Relaxed structures from a DFT study of S on O's site in BeO (P63mc)

They can include metastable forms and reference structures, such as a clean host or a free molecule. Learned potentials proposed many of the starting structures, and made any amorphous part.

A periodic cell (Be112O111S, charge -1, atomic moments summing to 0.6 μB), relaxed in r2SCAN:
224
Lattice="-1.3454 11.6517 -4.3705 -9.4179 6.991 4.3705 9.4179 -2.3303 8.741" pbc="T T T"
O -2.656 10.742 -2.799
O -4.13 13.301 -2.798
O -1.326 8.519 -2.723
O 0.074 10.806 -2.721
Be -1.33 10.083 -2.202
Be -3.081 12.201 -2.05
O -0.001 3.147 -0.614
O -1.344 5.453 -0.544
O -2.688 7.768 -0.533
O 0.005 7.772 -0.535
O -4.047 10.057 -0.463
O -1.341 10.1 -0.531
O 1.362 10.085 -0.531
O -5.421 12.436 -0.464
O -6.725 14.758 -0.533
O -2.709 12.415 -0.401
Be -0.013 1.545 -0.256
Be -1.342 3.898 -0.011
Be -2.69 6.224 -0.006
Be 0 6.223 -0.002
Be -4.04 8.53 0.008
Be 1.351 8.541 0
Be -1.348 8.55 -0.006
Be -5.379 10.875 0.015
Be -2.705 10.862 0.038
Be 0.008 10.855 0.025
Be -6.74 13.206 0.007
Be -4.052 13.195 0.036
Be -8.064 15.529 -0.008
Be -5.377 15.528 -0.008
O -4.046 3.914 1.649
O -1.365 3.982 1.65
O -5.386 6.218 1.649
O -2.702 6.244 1.649
O 2.704 6.232 1.644
O -6.718 8.549 1.633
O 4.039 8.549 1.636
O 1.347 8.552 1.647
O -8.064 10.88 1.632
O 2.692 10.878 1.646
O -9.417 13.198 1.647
O -8.053 15.509 1.647
O -5.377 15.53 1.649
S -0.067 1.515 1.678
O 1.37 3.954 1.657
O 0.004 6.243 1.653
O -4.04 8.536 1.668
O -1.345 8.55 1.653
O -5.387 10.87 1.676
O -2.689 10.859 1.69
O 0.004 10.864 1.67
O -6.736 13.203 1.667
O -4.046 13.209 1.688
O -1.33 13.206 1.666
Be -2.694 3.128 2.168
Be 2.689 3.105 2.192
Be -4.04 5.447 2.183
Be 4.041 5.441 2.187
Be -1.363 5.492 2.186
Be 1.366 5.482 2.187
Be -5.382 7.766 2.186
Be -2.695 7.781 2.188
Be 0.002 7.784 2.185
Be 2.693 7.777 2.174
Be -6.73 10.095 2.185
Be -4.041 10.091 2.196
Be -1.343 10.096 2.201
Be 1.353 10.1 2.195
Be 4.036 10.1 2.176
Be -8.074 12.428 2.185
Be -5.389 12.425 2.193
Be -2.686 12.426 2.183
Be 0.008 12.426 2.189
Be -9.413 14.749 2.181
Be -6.719 14.746 2.185
Be -4.038 14.755 2.194
Be -8.034 17.044 2.185
Be 1.535 0.657 2.273
Be -0.006 3.33 2.272
O 4.059 0.774 3.839
O -2.686 3.107 3.839
O 2.692 3.105 3.845
O 5.383 3.11 3.834
O -6.713 5.429 3.827
O -4.03 5.44 3.837
O 4.033 5.438 3.834
O -1.349 5.458 3.843
O 1.349 5.452 3.84
O -8.039 7.745 3.756
O -5.376 7.763 3.837
O -2.688 7.774 3.839
O -0.004 7.774 3.835
O 2.672 7.761 3.806
O 5.372 7.76 3.805
O -6.737 10.092 3.845
O -4.041 10.096 3.849
O -1.344 10.097 3.849
O 1.348 10.096 3.84
O 4.029 10.093 3.807
O -8.074 12.435 3.835
O -5.385 12.422 3.845
O -2.688 12.426 3.84
O 0.006 12.425 3.84
O -6.722 14.757 3.836
O -4.038 14.755 3.837
O 1.409 0.746 3.904
O 0.006 3.171 3.902
Be 4.018 8.534 4.342
Be 6.732 8.527 4.341
Be 4.044 -0.779 4.371
Be 0.005 1.552 4.362
Be 2.717 1.553 4.4
Be 5.391 1.558 4.371
Be -1.358 3.897 4.392
Be 1.358 3.902 4.397
Be 4.038 3.89 4.373
Be -8.06 6.208 4.359
Be -5.375 6.208 4.367
Be -2.691 6.221 4.371
Be 0.002 6.222 4.373
Be 2.693 6.22 4.371
Be 5.378 6.229 4.394
Be -6.729 8.532 4.368
Be -4.034 8.545 4.37
Be -1.344 8.547 4.373
Be 1.345 8.545 4.37
Be -8.083 10.879 4.368
Be -5.388 10.871 4.378
Be -2.692 10.875 4.373
Be 0.007 10.872 4.376
Be 2.706 10.863 4.399
Be -6.725 13.205 4.368
Be -4.036 13.199 4.368
Be -1.341 13.199 4.368
Be 1.355 13.196 4.375
Be -5.379 15.535 4.366
Be -2.688 15.527 4.354
O 3.935 8.486 5.946
O 6.717 -0.767 5.987
O 2.708 1.554 6.04
O 5.384 1.559 6.016
O -1.352 3.887 6.037
O 1.356 3.883 6.038
O 4.038 3.88 6.021
O 6.726 3.887 6.017
O -5.357 6.203 6.022
O -2.686 6.215 6.022
O -0.003 6.211 6.023
O 2.674 6.194 6.019
O 5.367 6.205 6.027
O -6.654 8.529 6.028
O -4.013 8.547 6.02
O -1.345 8.547 6.021
O 1.318 8.537 6.017
O -5.381 10.875 6.027
O -2.691 10.878 6.023
O -0.003 10.874 6.022
O 2.678 10.864 6.031
O -4.035 13.2 6.013
O -1.343 13.198 6.015
O 1.348 13.2 6.02
O -2.688 15.52 5.988
Be 6.731 0.786 6.539
Be 8.068 3.116 6.548
Be 6.712 5.459 6.55
Be 2.662 7.75 6.537
Be -4.036 14.753 6.544
Be -1.337 14.752 6.538
Be 4.048 0.774 6.566
Be 0.005 3.102 6.552
Be 2.703 3.107 6.564
Be 5.385 3.114 6.554
Be -4.024 5.428 6.55
Be -1.344 5.437 6.555
Be 1.346 5.432 6.558
Be 4.045 5.447 6.552
Be -5.333 7.762 6.557
Be -2.68 7.771 6.55
Be -0.005 7.769 6.552
Be 5.352 7.919 6.605
Be 4.155 9.995 6.604
Be -4.033 10.102 6.556
Be -1.344 10.104 6.552
Be 1.359 10.099 6.552
Be -2.691 12.432 6.558
Be 0.006 12.425 6.553
Be 2.704 12.403 6.551
O 8.033 -1.578 8.101
O 4.047 0.772 8.212
O 6.736 0.798 8.177
O 0.004 3.101 8.2
O 2.698 3.099 8.208
O 5.385 3.11 8.204
O -4.032 5.434 8.197
O -1.344 5.438 8.201
O 1.346 5.435 8.205
O 4.033 5.425 8.208
O -2.687 7.772 8.195
O -0.001 7.768 8.201
O 2.688 7.765 8.197
O -1.35 10.105 8.2
O 1.333 10.099 8.207
O -2.691 12.434 8.206
O 0.004 12.427 8.203
O -1.324 14.752 8.176
Be 6.718 -0.765 8.712
Be 5.389 1.556 8.743
Be 1.351 3.875 8.726
Be 4.038 3.881 8.74
Be -2.693 6.218 8.724
Be 0.003 6.215 8.728
Be 2.7 6.217 8.727
Be 1.354 8.549 8.726
Be -1.346 8.553 8.724
Be -2.692 10.886 8.741
Be -0.002 10.876 8.736
Be -1.341 13.207 8.74
O 1.352 3.87 10.364
O 0.002 6.215 10.373
O -1.35 8.556 10.362
Be 2.697 3.097 10.919
Be -1.37 5.422 10.867
Be 1.369 5.421 10.876
Be -0.001 7.795 10.877

A periodic cell (Be112O111S, charge +1, atomic moments summing to 0.8 μB), relaxed in r2SCAN:
224
Lattice="-1.3454 11.6517 -4.3705 -9.4179 6.991 4.3705 9.4179 -2.3303 8.741" pbc="T T T"
O -1.346 8.536 -2.719
O -2.747 10.803 -2.718
O 0.056 10.803 -2.719
O -4.127 13.194 -2.717
Be -1.346 10.078 -2.179
Be -2.963 12.272 -2.116
O 0 3.139 -0.578
O -1.347 5.449 -0.539
O -2.693 7.772 -0.537
O 0.002 7.773 -0.536
O -4.048 10.088 -0.531
O -1.346 10.1 -0.534
O 1.356 10.089 -0.532
O -5.395 12.424 -0.531
O -2.726 12.408 -0.509
O -6.724 14.755 -0.537
Be -1.363 3.912 -0.002
Be -2.696 6.225 -0.003
Be 0.001 6.227 -0.001
Be -4.041 8.538 0.002
Be -1.346 8.541 0
Be 1.352 8.54 0.004
Be -2.697 10.846 0.022
Be 0.006 10.846 0.022
Be -5.389 10.871 0.004
Be 2.698 10.871 0.004
Be -6.735 13.205 0.001
Be -4.064 13.214 0.022
Be -1.345 13.205 0.008
Be -8.067 15.525 -0.004
Be -9.404 17.837 -0.004
O -5.385 6.215 1.649
O -2.706 6.242 1.648
O -6.716 8.548 1.64
O 4.04 8.553 1.65
O -8.063 10.884 1.64
O -9.419 13.203 1.649
O -6.722 13.201 1.65
O -1.346 13.205 1.64
O -8.057 15.508 1.647
O -5.376 15.53 1.649
S 0.001 1.555 1.67
O -4.044 3.89 1.652
O -1.379 3.97 1.653
O 1.38 3.97 1.653
O 0.001 6.238 1.654
O 2.707 6.242 1.651
O -4.038 8.551 1.651
O -1.346 8.552 1.65
O 1.348 8.552 1.653
O -5.382 10.875 1.654
O -2.692 10.871 1.658
O -0.002 10.871 1.657
O 2.688 10.877 1.651
O -4.039 13.205 1.658
Be -2.708 3.118 2.192
Be 2.708 3.117 2.192
Be -4.04 5.445 2.185
Be 4.041 5.442 2.185
Be -1.373 5.505 2.189
Be 1.374 5.505 2.189
Be -5.369 7.766 2.182
Be -2.695 7.785 2.187
Be 0.001 7.786 2.189
Be 2.697 7.784 2.188
Be -6.721 10.102 2.183
Be -4.039 10.099 2.192
Be -1.347 10.097 2.196
Be 1.346 10.1 2.191
Be 4.024 10.099 2.183
Be -8.068 12.441 2.181
Be -5.383 12.425 2.191
Be -2.693 12.426 2.188
Be 0.001 12.425 2.188
Be -6.716 14.746 2.185
Be -9.415 14.753 2.184
Be -4.038 14.757 2.192
Be -8.029 17.031 2.187
Be 1.618 0.619 2.253
Be 0 3.422 2.256
O 4.051 0.774 3.84
O -2.688 3.107 3.838
O 2.689 3.106 3.838
O 5.382 3.106 3.837
O -6.719 5.431 3.831
O -4.031 5.438 3.835
O 4.031 5.436 3.835
O -1.348 5.452 3.841
O 1.347 5.452 3.842
O -8.045 7.752 3.792
O -5.372 7.765 3.831
O -2.686 7.773 3.837
O 0 7.773 3.839
O 2.688 7.772 3.838
O 5.373 7.762 3.831
Be -9.417 8.545 3.813
O -6.731 10.096 3.842
O -4.037 10.099 3.84
O -1.348 10.099 3.841
O 1.34 10.099 3.837
O 4.028 10.097 3.833
O -8.071 12.439 3.832
O -5.382 12.427 3.84
O -2.69 12.429 3.835
O -0.002 12.429 3.835
O -6.721 14.759 3.835
O -4.036 14.756 3.837
O 1.381 0.757 3.861
O 0 3.149 3.863
Be 2.719 1.561 4.392
Be 5.391 1.556 4.374
Be -4.039 3.886 4.37
Be -1.366 3.905 4.394
Be 1.367 3.905 4.393
Be 4.041 3.885 4.37
Be -5.372 6.21 4.368
Be -2.692 6.224 4.375
Be 0 6.226 4.379
Be 2.693 6.221 4.375
Be 5.375 6.205 4.366
Be -6.695 8.546 4.368
Be -4.024 8.547 4.369
Be -1.342 8.549 4.374
Be 1.342 8.548 4.373
Be 4.027 8.542 4.369
Be 6.713 8.516 4.367
Be -8.055 10.902 4.368
Be -5.375 10.878 4.374
Be -2.69 10.877 4.372
Be -0.004 10.876 4.372
Be 2.678 10.875 4.369
Be 5.351 10.879 4.368
Be -6.72 13.215 4.37
Be -4.035 13.202 4.371
Be -1.346 13.201 4.371
Be 1.344 13.201 4.37
Be -5.379 15.535 4.37
Be -2.691 15.523 4.359
O 6.716 -0.772 6.011
O 2.694 1.553 6.028
O 5.383 1.553 6.024
O -1.349 3.887 6.031
O 1.35 3.886 6.031
O 4.033 3.874 6.019
O 6.724 3.882 6.019
O -5.362 6.203 6.023
O -2.683 6.214 6.026
O 0.001 6.214 6.03
O 2.686 6.209 6.026
O 5.365 6.187 6.018
O -6.636 8.532 6.023
O -4.005 8.547 6.019
O -1.337 8.545 6.026
O 1.339 8.542 6.026
O 4.018 8.534 6.024
O -5.374 10.878 6.023
O -2.69 10.878 6.022
O -0.009 10.878 6.021
O 2.66 10.875 6.02
O -4.035 13.203 6.021
O -1.346 13.206 6.023
O 1.343 13.203 6.019
O -2.694 15.524 6.01
Be 4.039 0.775 6.562
Be 6.722 0.782 6.553
Be 0 3.107 6.555
Be 2.695 3.103 6.563
Be 5.381 3.106 6.556
Be 8.067 3.12 6.551
Be -4.022 5.429 6.556
Be -1.343 5.44 6.561
Be 1.344 5.439 6.562
Be 4.027 5.419 6.555
Be 6.722 5.43 6.554
Be 5.339 7.71 6.558
Be -5.309 7.76 6.559
Be -2.673 7.769 6.555
Be 0 7.768 6.558
Be 2.678 7.761 6.555
Be -4.027 10.101 6.557
Be -1.348 10.101 6.554
Be 1.325 10.099 6.554
Be 3.965 10.09 6.559
Be -2.69 12.427 6.555
Be -0.002 12.428 6.555
Be 2.683 12.428 6.554
Be -4.045 14.749 6.551
Be -1.346 14.75 6.552
O 8.046 -1.569 8.163
O 4.038 0.776 8.21
O 6.732 0.776 8.212
O 0 3.102 8.202
O 2.692 3.103 8.208
O 5.383 3.107 8.207
O -4.032 5.434 8.206
O -1.341 5.437 8.22
O 1.342 5.437 8.22
O 4.034 5.431 8.205
O -2.686 7.769 8.206
O 0 7.763 8.22
O 2.687 7.765 8.206
O -1.347 10.101 8.205
O 1.339 10.099 8.205
O -2.692 12.43 8.207
O -0.001 12.43 8.207
O -1.345 14.763 8.211
Be 5.376 1.558 8.743
Be 1.346 3.871 8.728
Be 4.036 3.88 8.74
Be -2.697 6.218 8.73
Be 0 6.214 8.733
Be 2.699 6.215 8.73
Be -1.351 8.553 8.729
Be 1.35 8.551 8.729
Be -2.692 10.877 8.739
Be -0.003 10.876 8.738
Be -1.346 13.198 8.742
O 1.348 3.871 10.379
O 0 6.214 10.447
O -1.353 8.554 10.381
Be 2.699 3.096 10.921
Be -1.401 5.406 10.861
Be 1.401 5.404 10.861
Be 0 7.833 10.861

A periodic cell (Be112O111S, charge +3, atomic moments summing to 0.8 μB), relaxed in r2SCAN:
224
Lattice="-1.3454 11.6517 -4.3705 -9.4179 6.991 4.3705 9.4179 -2.3303 8.741" pbc="T T T"
O -1.345 8.545 -2.72
O -2.713 10.856 -2.734
O 0.016 10.855 -2.735
O -4.049 13.216 -2.735
Be -1.348 10.078 -2.181
Be -3.026 12.229 -2.082
O -2.693 12.439 -0.569
O -1.334 5.409 -0.515
O -2.686 7.768 -0.534
O -0.004 7.759 -0.528
O -4.031 10.102 -0.541
O -1.348 10.101 -0.54
O 1.334 10.1 -0.542
O -5.379 12.433 -0.539
O -6.726 14.755 -0.532
O -0.002 2.783 -0.053
Be -2.708 6.236 0.009
Be -0.003 6.224 0.027
Be -4.03 8.543 0.002
Be -1.345 8.54 0.008
Be 1.339 8.541 0.009
Be -0.012 10.849 0.022
Be -5.368 10.878 0.006
Be -2.683 10.851 0.021
Be 2.679 10.873 0.003
Be -6.73 13.217 0.009
Be -4.061 13.232 0.027
Be -8.074 15.52 -0.004
Be -5.399 15.548 0.013
Be -9.408 17.823 -0.034
Be -1.492 3.964 0.109
S -0.003 1.859 1.322
O -6.696 8.553 1.623
O -4.033 8.562 1.65
O 4.034 8.556 1.65
O -8.063 10.875 1.642
O -2.695 10.885 1.647
O -0.009 10.885 1.647
O 2.674 10.883 1.647
O -4.043 13.207 1.65
O -1.351 13.211 1.63
O -4.044 3.889 1.658
O -1.404 4.004 1.719
O 1.397 4.003 1.718
O -5.385 6.217 1.651
O -0.003 6.248 1.679
O -2.711 6.257 1.659
O 2.706 6.254 1.659
O -1.347 8.563 1.656
O 1.342 8.561 1.657
O -5.388 10.878 1.654
O -9.421 13.193 1.66
O -6.735 13.196 1.659
O -8.073 15.516 1.65
O -5.393 15.536 1.656
Be -2.729 3.145 2.235
Be 2.722 3.145 2.236
Be 4.041 5.448 2.195
Be -4.045 5.452 2.193
Be -1.385 5.556 2.234
Be 1.379 5.555 2.234
Be -5.348 7.766 2.176
Be -2.695 7.803 2.195
Be -0.003 7.806 2.201
Be 2.692 7.799 2.193
Be -6.716 10.1 2.182
Be -4.037 10.109 2.188
Be -1.351 10.109 2.195
Be 1.335 10.109 2.191
Be 3.996 10.099 2.176
Be -8.08 12.434 2.194
Be -5.387 12.428 2.193
Be -2.696 12.434 2.188
Be -0.006 12.433 2.188
Be -6.729 14.748 2.19
Be -9.422 14.751 2.19
Be -4.053 14.759 2.195
Be -8.041 17.029 2.184
Be 1.674 0.575 2.288
Be -0.004 3.517 2.39
O -8.016 7.7 3.723
O 1.338 0.788 3.8
O 4.024 0.783 3.828
O 5.379 3.11 3.843
O -6.719 5.418 3.829
O -4.036 5.444 3.841
O 4.029 5.439 3.843
O -5.374 7.771 3.83
O -2.692 7.785 3.847
O 2.686 7.782 3.848
O 5.368 7.752 3.829
O -6.746 10.095 3.849
O -4.041 10.104 3.835
O -1.352 10.106 3.841
O 1.337 10.105 3.84
O 4.023 10.103 3.83
O -5.393 12.424 3.842
O -2.697 12.43 3.83
O -0.005 12.431 3.83
O -6.738 14.757 3.838
O -4.053 14.752 3.833
O -2.696 3.119 3.856
O 2.687 3.116 3.857
O -0.004 3.176 3.908
O -1.351 5.475 3.872
O 1.343 5.473 3.872
O -0.003 7.787 3.856
O -8.089 12.399 3.855
Be -6.704 8.531 4.33
Be 6.711 8.503 4.336
Be 5.352 10.862 4.33
Be -2.703 15.498 4.343
Be -0.004 1.583 4.375
Be 2.705 1.578 4.396
Be 5.367 1.565 4.377
Be -1.381 3.928 4.429
Be 1.374 3.926 4.43
Be 4.046 3.894 4.385
Be -5.38 6.209 4.362
Be -2.706 6.239 4.388
Be -0.003 6.248 4.403
Be 2.701 6.234 4.387
Be 5.377 6.202 4.366
Be 4.029 8.544 4.36
Be -4.03 8.557 4.367
Be -1.348 8.56 4.378
Be 1.341 8.559 4.377
Be -5.357 10.882 4.379
Be -2.692 10.881 4.371
Be -0.007 10.881 4.37
Be 2.674 10.879 4.364
Be -6.714 13.227 4.381
Be -4.04 13.2 4.37
Be -1.35 13.194 4.366
Be 1.34 13.198 4.368
Be -5.392 15.535 4.369
Be -7.932 10.954 4.478
O 6.689 -0.767 5.994
O 2.685 1.557 6.019
O 5.38 1.554 6.026
O -1.36 3.897 6.047
O 1.353 3.896 6.048
O 4.04 3.881 6.027
O 6.734 3.877 6.031
O -5.388 6.218 6.021
O -2.7 6.222 6.036
O 2.696 6.219 6.036
O 5.379 6.198 6.02
O -1.34 8.546 6.048
O 1.336 8.546 6.048
O 4.035 8.549 6.021
O -6.722 8.555 6.005
O -4.031 8.555 6.019
O -5.381 10.878 6.029
O -2.694 10.875 6.021
O -0.007 10.876 6.021
O 2.678 10.876 6.018
O -4.04 13.195 6.019
O -1.349 13.195 6.016
O 1.344 13.193 6.018
O -2.705 15.499 5.984
O -0.003 6.229 6.067
Be -0.003 7.779 6.547
Be 2.69 7.766 6.549
Be -4.059 14.731 6.546
Be -1.349 14.73 6.534
Be 4.029 0.779 6.558
Be 6.71 0.779 6.553
Be -0.004 3.109 6.556
Be 2.701 3.106 6.565
Be 5.383 3.108 6.562
Be 8.074 3.113 6.564
Be -4.04 5.431 6.557
Be -1.364 5.443 6.56
Be 1.358 5.442 6.559
Be 4.039 5.424 6.559
Be 6.73 5.43 6.556
Be 5.345 7.71 6.553
Be -5.311 7.758 6.56
Be -2.692 7.774 6.55
Be -4.028 10.109 6.563
Be -1.35 10.113 6.55
Be 1.327 10.11 6.551
Be 3.959 10.088 6.561
Be -2.693 12.424 6.555
Be -0.005 12.423 6.554
Be 2.679 12.429 6.56
O 8.01 -1.621 8.093
O 4.035 0.776 8.205
O 6.74 0.774 8.221
O -0.003 3.097 8.194
O 2.699 3.099 8.203
O 5.388 3.104 8.215
O -4.052 5.438 8.201
O -1.355 5.434 8.225
O 1.349 5.433 8.225
O 4.045 5.435 8.205
O -2.709 7.773 8.2
O 2.706 7.773 8.199
O -1.35 10.104 8.206
O 1.347 10.105 8.205
O -2.694 12.426 8.209
O -0.002 12.422 8.208
O -1.349 14.752 8.194
O -0.002 7.753 8.336
Be -0.003 6.145 8.639
Be 5.35 1.56 8.748
Be 1.351 3.845 8.714
Be 4.038 3.881 8.741
Be -2.727 6.221 8.718
Be 2.721 6.219 8.718
Be -1.423 8.586 8.699
Be 1.417 8.585 8.699
Be -2.697 10.884 8.746
Be -0.004 10.881 8.744
Be -1.347 13.191 8.737
Be -0.003 7.795 10.29
O 1.353 3.846 10.355
O -1.361 8.545 10.385
O -0.003 6.208 10.521
Be -1.499 5.348 10.824
Be 1.493 5.347 10.825
Be 2.706 3.076 10.917
Be -0.003 6.049 12.189

A periodic cell (Be52O51S, charge +4), relaxed in r2SCAN:
104
Lattice="6.7271 6.991 0 -2.6908 9.3213 0 4.0363 2.3303 8.741" pbc="T T T"
Be 2.682 6.203 0.02
Be 2.712 10.885 0.007
Be 1.341 13.176 0.014
Be 4.049 13.182 0.002
Be 5.353 6.03 0.079
Be 3.891 8.625 0.111
S 6.592 8.081 1.285
O 4.879 16.043 1.516
O 5.4 10.839 1.649
O 4.004 3.83 1.687
O 1.353 3.853 1.669
O 5.206 6.076 1.716
O -0.012 6.193 1.661
O 2.643 6.201 1.683
O 1.298 8.535 1.67
O 3.952 8.53 1.709
O 0.07 10.862 1.665
O 2.736 10.87 1.668
O 4.042 13.236 1.666
Be 2.697 3.079 2.213
Be 3.914 5.339 2.238
Be 1.359 5.405 2.192
Be 2.648 7.746 2.232
Be 1.448 10.1 2.199
Be 4.048 10.097 2.241
Be 2.689 12.412 2.196
Be 5.353 12.449 2.203
Be 0.305 7.539 2.327
Be 6.733 10.408 2.304
Be 3.84 14.703 2.261
Be 5.022 7.553 2.389
Be -0.863 9.952 2.418
O 1.322 5.422 3.836
O -0.018 7.761 3.826
O 1.352 10.082 3.84
O 6.724 10.071 3.826
O 5.386 12.402 3.834
O 4.034 14.761 3.833
O 2.7 3.095 3.943
O 4.008 5.413 3.89
O 5.341 7.735 3.901
O 2.666 7.754 3.858
O 8.101 7.756 3.859
O 4.041 10.081 3.863
O 2.698 12.424 3.861
Be 4.081 3.892 4.326
Be 1.306 3.902 4.372
Be 2.657 6.211 4.393
Be 5.377 6.19 4.421
Be 1.354 8.543 4.417
Be 4.003 8.544 4.437
Be 6.701 8.529 4.399
Be 0.042 10.832 4.408
Be 2.706 10.852 4.372
Be 5.356 10.862 4.413
Be 4.068 13.195 4.362
Be 6.707 13.167 4.414
Be 5.363 15.495 4.422
Be 2.664 3.093 6.041
O 2.666 6.236 6.02
O 5.407 6.222 6.024
O 1.335 8.546 6.035
O 6.737 8.544 6.026
O 9.422 8.537 6.04
O 2.703 10.839 6.01
O 5.393 10.861 6.046
O 8.067 10.875 6.029
O 4.093 13.214 5.982
O 6.742 13.2 6.036
O 5.39 15.534 6.032
O 4.034 8.533 6.057
O 4.039 3.883 6.15
Be 2.849 12.36 6.426
Be 4.029 5.606 6.49
Be 2.674 7.783 6.578
Be 5.396 7.778 6.576
Be 8.058 7.756 6.575
Be 1.344 10.075 6.553
Be 4.058 10.069 6.558
Be 6.729 10.082 6.578
Be 5.42 12.42 6.566
Be 8.076 12.435 6.574
Be 4.058 14.756 6.562
Be 6.73 14.752 6.579
Be 4.197 3.966 7.823
O 2.817 12.434 8.048
O 4.065 5.493 8.127
O 6.74 5.429 8.214
O 2.689 7.759 8.227
O 5.388 7.774 8.225
O 8.071 7.768 8.221
O 4.015 10.104 8.243
O 6.755 10.089 8.236
O 5.423 12.418 8.223
O 8.102 12.396 8.228
O 6.734 14.756 8.231
O 8.062 17.082 8.208
Be 2.676 10.907 8.52
Be 5.406 6.218 8.722
Be 4.031 8.534 8.732
O 9.75 10.136 8.655
Be 5.366 10.874 8.733
Be 4.102 13.212 8.707
Be 9.433 13.201 8.724

A periodic cell (Be52O51S, charge +4), relaxed in HSE06:
104
Lattice="6.7271 6.991 0 -2.6908 9.3213 0 4.0363 2.3303 8.741" pbc="T T T"
Be 0.014 6.199 0.016
Be 2.708 6.215 0.025
Be 2.681 10.897 0.016
Be 1.369 13.207 0.018
Be 4.042 13.215 0.007
Be 1.455 3.901 0.091
Be 5.419 6.126 0.088
Be 3.918 8.612 0.082
Be 5.271 10.949 0.084
S 6.517 8.675 0.973
O -1.34 8.543 1.625
O 1.31 8.551 1.65
O 0.011 10.883 1.649
O 1.331 3.877 1.735
O 4.013 3.888 1.714
O 0 6.213 1.667
O 2.694 6.221 1.695
O 5.355 6.24 1.734
O 3.929 8.563 1.704
O 2.689 10.895 1.665
O 5.32 10.97 1.703
O 4.015 13.256 1.659
Be 2.688 3.087 2.223
Be 3.994 5.408 2.217
Be 1.349 5.504 2.212
Be 0.005 7.747 2.195
Be 2.588 7.786 2.218
Be -1.092 9.948 2.238
Be 1.382 10.095 2.179
Be 3.996 10.135 2.249
Be 2.707 12.434 2.183
Be 5.339 12.53 2.215
Be 4.051 14.777 2.215
Be 4.959 7.618 2.391
Be 6.655 10.558 2.394
O 1.33 5.456 3.842
O -0.002 7.781 3.845
O 8.058 7.776 3.792
O 1.345 10.09 3.821
O 2.72 12.423 3.845
O 5.396 12.439 3.848
O 4.063 14.774 3.839
O 2.68 7.779 3.853
O 5.367 7.784 3.862
O 4.04 10.096 3.863
O 6.707 10.125 3.867
O 2.695 3.106 3.961
O 4.044 5.44 3.968
Be 4.1 3.851 4.226
Be 0.01 10.79 4.347
Be 1.288 3.948 4.381
Be 5.484 6.244 4.376
Be 2.609 6.271 4.364
Be 1.336 8.547 4.397
Be 4.007 8.571 4.437
Be 6.727 8.559 4.389
Be 2.693 10.843 4.355
Be 5.338 10.901 4.435
Be 4.081 13.222 4.358
Be 6.714 13.234 4.403
Be 5.397 15.525 4.402
Be 2.645 3.073 5.906
Be 4.043 5.5 5.893
O 2.684 6.221 6.018
O 5.416 6.209 6.02
O 1.357 8.544 6.041
O 6.742 8.541 6.032
O 9.427 8.524 6.004
O 2.718 10.813 5.981
O 8.067 10.887 6.021
O 4.114 13.222 5.984
O 6.76 13.213 6.044
O 5.397 15.551 6.041
O 4.039 3.885 6.093
O 4.055 8.515 6.052
O 5.393 10.873 6.052
Be 2.961 12.28 6.43
Be 2.698 7.775 6.579
Be 5.399 7.76 6.587
Be 8.079 7.767 6.583
Be 1.364 10.079 6.558
Be 4.071 10.052 6.571
Be 6.727 10.084 6.576
Be 5.447 12.43 6.57
Be 8.08 12.44 6.581
Be 4.079 14.759 6.568
Be 6.744 14.767 6.577
Be 4.193 3.802 7.637
O 2.817 12.367 8.017
O 6.742 5.436 8.233
O 2.705 7.745 8.226
O 5.396 7.718 8.247
O 4.06 10.063 8.208
O 6.76 10.088 8.226
O 5.415 12.424 8.216
O 8.092 12.424 8.242
O 6.736 14.771 8.236
O 8.083 17.105 8.217
O 8.112 7.798 8.251
O 4.063 5.199 8.577
O 9.643 10.207 8.578
Be 2.731 10.843 8.702
Be 5.377 10.868 8.739
Be 4.087 13.196 8.708
